Relaxed structures: In8Te4Se3S

One point defect at a time was put into In8Te4Se3S: In vacancy (site 6 of 8); Te vacancy (site 1 of 4). The perfect cell has 32 atoms. Its lattice was held, and the atoms relaxed.

In8Te4Se3S (Pm), relaxed in r2SCAN+D3(BJ):
{"group": "Pm", "cell": {"a": 7.187, "b": 4.159, "c": 17.35, "beta": 90.38}, "sites": [["In", "1a", 0.676, 0, 0.9253], ["In", "1a", 0.6788, 0, 0.0861], ["In", "1a", 0.9915, 0, 0.409], ["In", "1a", 0.9984, 0, 0.5689], ["In", "1b", 0.1569, 0.5, 0.926], ["In", "1b", 0.16, 0.5, 0.0858], ["In", "1b", 0.5027, 0.5, 0.4088], ["In", "1b", 0.5028, 0.5, 0.5698], ["S", "1a", 0.663, 0, 0.3493], ["Se", "1b", 0.1622, 0.5, 0.3419], ["Se", "1b", 0.8312, 0.5, 0.8537], ["Se", "1b", 0.8358, 0.5, 0.1573], ["Te", "1a", 0.3323, 0, 0.8441], ["Te", "1a", 0.3386, 0, 0.1672], ["Te", "1a", 0.6688, 0, 0.6546], ["Te", "1b", 0.1677, 0.5, 0.6521]]}

In8Te4Se3S (Pm), relaxed in rVV10:
{"group": "Pm", "cell": {"a": 7.351, "b": 4.26, "c": 17.104, "beta": 90.38}, "sites": [["In", "1a", 0.6778, 0, 0.9227], ["In", "1a", 0.6801, 0, 0.0892], ["In", "1a", 0.9901, 0, 0.4057], ["In", "1a", 0.9986, 0, 0.571], ["In", "1b", 0.1566, 0.5, 0.9236], ["In", "1b", 0.1592, 0.5, 0.0886], ["In", "1b", 0.5029, 0.5, 0.4061], ["In", "1b", 0.5029, 0.5, 0.5727], ["S", "1a", 0.6624, 0, 0.3447], ["Se", "1b", 0.1615, 0.5, 0.3373], ["Se", "1b", 0.8315, 0.5, 0.8481], ["Se", "1b", 0.8357, 0.5, 0.1631], ["Te", "1a", 0.3327, 0, 0.84], ["Te", "1a", 0.3384, 0, 0.1713], ["Te", "1a", 0.6694, 0, 0.6594], ["Te", "1b", 0.1667, 0.5, 0.6566]]}

A neutral In vacancy (site 6 of 8) in In8Te4Se3S (Pm), 32-atom cell, relaxed in r2SCAN+D3(BJ):
31
Lattice="7.1866 -4.1594 0.0235 -7.1866 -4.1594 -0.0235 -0.0576 -4.1594 -17.35" pbc="T T T"
In -1.249 -10.398 -15.786
In -4.94 -8.321 -15.792
In 2.246 -8.317 -15.769
In -1.229 -6.239 -15.808
Se 1.1 -10.398 -14.574
Se 1.102 -6.239 -14.563
Te -2.496 -8.305 -14.372
Te 4.69 -8.333 -14.348
Se 5.987 -6.239 -11.438
S 2.422 -8.356 -11.274
S -4.764 -8.282 -11.298
Se -1.463 -6.239 -11.102
In 0.09 -8.214 -10.579
In 3.423 -6.239 -10.55
In 0.09 -4.264 -10.579
In -0.013 -8.43 -7.75
In 3.705 -6.239 -7.73
In -0.013 -4.048 -7.75
In -3.541 -6.239 -6.659
Te 2.31 -8.14 -6.064
Te -0.917 -6.239 -6.109
Te 5.996 -6.239 -6.071
Te 2.31 -4.338 -6.064
Te -2.415 -4.163 -2.683
Te 4.771 -4.156 -2.66
Se 1.184 -6.239 -2.455
Se 1.192 -2.08 -2.478
In -1.166 -6.239 -1.223
In -4.868 -4.163 -1.246
In 2.319 -4.156 -1.223
In -1.157 -2.08 -1.247

A neutral In vacancy (site 6 of 8) in In8Te4Se3S (Pm), 32-atom cell, relaxed in rVV10:
31
Lattice="7.3508 -4.2599 0.0236 -7.3508 -4.2599 -0.0236 -0.0598 -4.2599 -17.1041" pbc="T T T"
In -1.251 -6.39 -15.553
In -1.279 -10.65 -15.528
In -5.065 -8.522 -15.534
In 2.286 -8.518 -15.511
Se 1.121 -10.65 -14.287
Se 1.126 -6.39 -14.277
Te -2.56 -8.501 -14.11
Te 4.791 -8.539 -14.086
Se -1.221 -10.65 -11.36
S 2.488 -8.552 -11.17
S -4.863 -8.487 -11.194
Se -1.482 -6.39 -11.044
In 0.102 -8.406 -10.479
In 0.102 -4.373 -10.479
In 3.499 -6.39 -10.427
In -0.018 -8.632 -7.6
In 3.784 -6.39 -7.558
In -0.018 -4.147 -7.6
In -3.632 -6.39 -6.486
Te 2.35 -8.338 -5.875
Te -0.942 -6.39 -5.93
Te 6.139 -6.39 -5.89
Te 2.35 -4.442 -5.875
Te -2.469 -4.262 -2.734
Te 4.882 -4.257 -2.711
Se 1.22 -2.13 -2.552
Se 1.213 -6.39 -2.526
In -1.187 -6.39 -1.263
In -4.984 -4.264 -1.288
In 2.367 -4.255 -1.265
In -1.176 -2.13 -1.288

A neutral Te vacancy (site 1 of 4) in In8Te4Se3S (Pm), 32-atom cell, relaxed in r2SCAN+D3(BJ):
31
Lattice="7.1866 -4.1594 0.0235 -7.1866 -4.1594 -0.0235 -0.0576 -4.1594 -17.35" pbc="T T T"
In -1.22 -10.384 -15.901
In -4.945 -8.319 -15.889
In 2.243 -8.319 -15.873
In -1.22 -6.254 -15.901
Se 1.111 -10.396 -14.644
Se 1.111 -6.242 -14.644
Te -2.498 -8.319 -14.469
Te 4.705 -8.319 -14.475
S 2.413 -8.319 -11.358
Se -1.182 -6.244 -11.356
Se 6.004 -6.234 -11.332
S 2.417 -4.159 -11.208
In 0.107 -8.319 -10.244
In 3.541 -6.279 -10.21
In -3.646 -6.199 -10.234
In 0.053 -4.159 -10.202
In 0.281 -8.319 -7.421
In 3.417 -6.524 -7.376
In -3.769 -5.955 -7.4
In 0.016 -4.159 -7.435
Te -1.214 -6.265 -6.07
Te 5.973 -6.213 -6.046
Te 2.425 -4.159 -6.024
Te -2.446 -4.159 -2.774
Te 4.766 -4.159 -2.71
Se 1.181 -6.242 -2.566
Se 1.181 -2.077 -2.566
In -1.163 -6.224 -1.329
In -4.89 -4.159 -1.331
In 2.298 -4.159 -1.318
In -1.163 -2.095 -1.329

A neutral Te vacancy (site 1 of 4) in In8Te4Se3S (Pm), 32-atom cell, relaxed in rVV10:
31
Lattice="7.3508 -4.2599 0.0236 -7.3508 -4.2599 -0.0236 -0.0598 -4.2599 -17.1041" pbc="T T T"
In -1.235 -10.631 -15.626
In -5.061 -8.52 -15.61
In 2.293 -8.52 -15.586
In -1.235 -6.409 -15.626
Se 1.141 -10.648 -14.334
Se 1.141 -6.392 -14.334
Te -2.552 -8.52 -14.182
Te 4.823 -8.52 -14.194
Se -1.204 -10.65 -11.278
S 2.469 -8.52 -11.274
Se -1.204 -6.389 -11.278
S 2.462 -4.26 -11.138
In 0.116 -8.52 -10.185
In -3.734 -6.362 -10.131
In 3.616 -6.418 -10.108
In 0.064 -4.26 -10.094
In 0.239 -8.52 -7.3
In 0.017 -4.26 -7.272
In 3.478 -6.7 -7.208
In -3.873 -6.08 -7.231
Te -1.244 -6.419 -5.905
Te 6.107 -6.361 -5.881
Te 2.479 -4.26 -5.85
Te -2.504 -4.26 -2.814
Te 4.88 -4.26 -2.733
Se 1.213 -6.39 -2.624
Se 1.213 -2.13 -2.624
In -1.179 -6.369 -1.352
In -5.009 -4.26 -1.355
In -1.179 -2.15 -1.352
In 2.347 -4.26 -1.334
